Relaxed structures: ZnAuGaO4

In ZnAuGaO4, every Ga atom was replaced by Al or In. Each began in the structure of ZnAuGaO4, and the atoms and the lattice relaxed within its symmetry.

ZnAuInO4 (R3m), held on the lattice of ZnAuGaO4, relaxed in PBEsol (VASP):
{"group": "R3m", "cell": {"a": 3.383, "c": 24.893}, "sites": [["Au", "3a", 0, 0, 0.0022], ["In", "3a", 0, 0, 0.2157], ["O", "3a", 0, 0, 0.128], ["O", "3a", 0, 0, 0.3001], ["O", "3a", 0, 0, 0.7015], ["O", "3a", 0, 0, 0.8723], ["Zn", "3a", 0, 0, 0.7801]]}
